Relaxed structures: K2CuP

In K2CuP, one Cu atom in 8 was replaced by Ni or Ag. All runs used one cell of 32 atoms, in which the atoms and the lattice relaxed.

K2CuP (Cmcm), relaxed in HSE06:
{"group": "Cmcm", "cell": {"a": 9.885, "b": 7.423, "c": 5.804}, "sites": [["Cu", "4a", 0, 0, 0], ["K", "8g", 0.1682, 0.3563, 0.75], ["P", "4c", 0, 0.2315, 0.25]]}

K2CuP (Cmcm), relaxed in r2SCAN+rVV10:
{"group": "Cmcm", "cell": {"a": 9.769, "b": 7.369, "c": 5.652}, "sites": [["Cu", "4a", 0, 0, 0], ["K", "8g", 0.1683, 0.3571, 0.75], ["P", "4c", 0, 0.2332, 0.25]]}

Ni substituting for Cu in K2CuP (Cmcm), 1 in 8, spin-polarized, relaxed in HSE06:
{"group": "P2/m", "cell": {"a": 9.42, "b": 9.881, "c": 9.425, "beta": 103.85}, "sites": [["Cu", "1e", 0.5, 0.5, 0], ["Cu", "1f", 0, 0.5, 0.5], ["Cu", "1g", 0.5, 0, 0.5], ["Cu", "2m", 0.2488, 0, 0.2501], ["Cu", "2n", 0.2506, 0.5, 0.7504], ["K", "4o", 0.0523, 0.1676, 0.6971], ["K", "4o", 0.1964, 0.3319, 0.0533], ["K", "4o", 0.3028, 0.3317, 0.4472], ["K", "4o", 0.4468, 0.1681, 0.8024], ["Ni", "1a", 0, 0, 0], ["P", "2m", 0.2402, 0, 0.0093], ["P", "2m", 0.2594, 0, 0.4913], ["P", "2n", 0.0098, 0.5, 0.7408], ["P", "2n", 0.4914, 0.5, 0.7595]]}

Ni substituting for Cu in K2CuP (Cmcm), 1 in 8, spin-polarized, relaxed in PBEsol:
{"group": "P2/m", "cell": {"a": 9.256, "b": 9.762, "c": 9.265, "beta": 104.95}, "sites": [["Cu", "1e", 0.5, 0.5, 0], ["Cu", "1f", 0, 0.5, 0.5], ["Cu", "1g", 0.5, 0, 0.5], ["Cu", "2m", 0.2465, 0, 0.2507], ["Cu", "2n", 0.2512, 0.5, 0.7511], ["K", "4o", 0.0511, 0.1677, 0.6982], ["K", "4o", 0.1953, 0.3306, 0.053], ["K", "4o", 0.3022, 0.3313, 0.448], ["K", "4o", 0.4476, 0.1685, 0.8021], ["Ni", "1a", 0, 0, 0], ["P", "2m", 0.2372, 0, 0.0091], ["P", "2m", 0.2587, 0, 0.4936], ["P", "2n", 0.0092, 0.5, 0.7418], ["P", "2n", 0.4931, 0.5, 0.7587]]}

Ni substituting for Cu in K2CuP (Cmcm), 1 in 8, spin-polarized, relaxed in r2SCAN:
{"group": "P2/m", "cell": {"a": 9.34, "b": 9.835, "c": 9.352, "beta": 104.59}, "sites": [["Cu", "1e", 0.5, 0.5, 0], ["Cu", "1f", 0, 0.5, 0.5], ["Cu", "1g", 0.5, 0, 0.5], ["Cu", "2m", 0.2481, 0, 0.2507], ["Cu", "2n", 0.251, 0.5, 0.7509], ["K", "4o", 0.0515, 0.167, 0.6975], ["K", "4o", 0.1958, 0.3316, 0.0533], ["K", "4o", 0.3026, 0.3319, 0.4476], ["K", "4o", 0.447, 0.1677, 0.8021], ["Ni", "1a", 0, 0, 0], ["P", "2m", 0.2376, 0, 0.01], ["P", "2m", 0.2597, 0, 0.4919], ["P", "2n", 0.0102, 0.5, 0.7406], ["P", "2n", 0.4917, 0.5, 0.7598]]}

Ni substituting for Cu in K2CuP (Cmcm), 1 in 8, spin-polarized, relaxed in r2SCAN+rVV10:
{"group": "P2/m", "cell": {"a": 9.28, "b": 9.756, "c": 9.293, "beta": 104.96}, "sites": [["Cu", "1e", 0.5, 0.5, 0], ["Cu", "1f", 0, 0.5, 0.5], ["Cu", "1g", 0.5, 0, 0.5], ["Cu", "2m", 0.2482, 0, 0.2511], ["Cu", "2n", 0.2513, 0.5, 0.751], ["K", "4o", 0.0522, 0.1674, 0.6968], ["K", "4o", 0.1952, 0.3313, 0.0541], ["K", "4o", 0.3032, 0.3316, 0.4471], ["K", "4o", 0.4464, 0.168, 0.8029], ["Ni", "1a", 0, 0, 0], ["P", "2m", 0.2387, 0, 0.0093], ["P", "2m", 0.2588, 0, 0.4933], ["P", "2n", 0.0094, 0.5, 0.7416], ["P", "2n", 0.493, 0.5, 0.7589]]}

Ag substituting for Cu in K2CuP (Cmcm), 1 in 8, relaxed in HSE06:
{"group": "P2/m", "cell": {"a": 9.444, "b": 9.882, "c": 9.505, "beta": 104.06}, "sites": [["Ag", "1a", 0, 0, 0], ["Cu", "1e", 0.5, 0.5, 0], ["Cu", "1f", 0, 0.5, 0.5], ["Cu", "1g", 0.5, 0, 0.5], ["Cu", "2m", 0.2507, 0, 0.2564], ["Cu", "2n", 0.251, 0.5, 0.7512], ["K", "4o", 0.053, 0.3316, 0.1995], ["K", "4o", 0.1977, 0.1689, 0.5554], ["K", "4o", 0.3052, 0.1692, 0.946], ["K", "4o", 0.4458, 0.3316, 0.304], ["P", "2m", 0.0121, 0, 0.2573], ["P", "2m", 0.4895, 0, 0.26], ["P", "2n", 0.2411, 0.5, 0.5119], ["P", "2n", 0.2594, 0.5, 0.9903]]}

Ag substituting for Cu in K2CuP (Cmcm), 1 in 8, relaxed in PBEsol:
{"group": "P2/m", "cell": {"a": 9.283, "b": 9.773, "c": 9.349, "beta": 104.98}, "sites": [["Ag", "1a", 0, 0, 0], ["Cu", "1e", 0.5, 0.5, 0], ["Cu", "1f", 0, 0.5, 0.5], ["Cu", "1g", 0.5, 0, 0.5], ["Cu", "2m", 0.251, 0, 0.2575], ["Cu", "2n", 0.2509, 0.5, 0.751], ["K", "4o", 0.0527, 0.3311, 0.2], ["K", "4o", 0.1984, 0.1696, 0.5555], ["K", "4o", 0.3045, 0.1694, 0.9465], ["K", "4o", 0.4464, 0.3312, 0.3032], ["P", "2m", 0.0115, 0, 0.2589], ["P", "2m", 0.4904, 0, 0.2592], ["P", "2n", 0.2419, 0.5, 0.5109], ["P", "2n", 0.2584, 0.5, 0.9908]]}

Ag substituting for Cu in K2CuP (Cmcm), 1 in 8, relaxed in r2SCAN:
{"group": "P2/m", "cell": {"a": 9.363, "b": 9.843, "c": 9.439, "beta": 104.82}, "sites": [["Ag", "1a", 0, 0, 0], ["Cu", "1e", 0.5, 0.5, 0], ["Cu", "1f", 0, 0.5, 0.5], ["Cu", "1g", 0.5, 0, 0.5], ["Cu", "2m", 0.2505, 0, 0.2576], ["Cu", "2n", 0.251, 0.5, 0.7512], ["K", "4o", 0.0531, 0.3318, 0.2001], ["K", "4o", 0.1983, 0.1689, 0.556], ["K", "4o", 0.3046, 0.1687, 0.946], ["K", "4o", 0.446, 0.332, 0.3035], ["P", "2m", 0.0122, 0, 0.2585], ["P", "2m", 0.4889, 0, 0.2603], ["P", "2n", 0.241, 0.5, 0.5123], ["P", "2n", 0.2594, 0.5, 0.9898]]}

Ag substituting for Cu in K2CuP (Cmcm), 1 in 8, relaxed in r2SCAN+rVV10:
{"group": "P2/m", "cell": {"a": 9.302, "b": 9.762, "c": 9.38, "beta": 105.18}, "sites": [["Ag", "1a", 0, 0, 0], ["Cu", "1e", 0.5, 0.5, 0], ["Cu", "1f", 0, 0.5, 0.5], ["Cu", "1g", 0.5, 0, 0.5], ["Cu", "2m", 0.2507, 0, 0.2579], ["Cu", "2n", 0.2511, 0.5, 0.7514], ["K", "4o", 0.0537, 0.3315, 0.1994], ["K", "4o", 0.1981, 0.1694, 0.5568], ["K", "4o", 0.305, 0.1688, 0.9455], ["K", "4o", 0.4451, 0.3317, 0.3041], ["P", "2m", 0.0113, 0, 0.2594], ["P", "2m", 0.49, 0, 0.2592], ["P", "2n", 0.2421, 0.5, 0.5114], ["P", "2n", 0.2583, 0.5, 0.991]]}
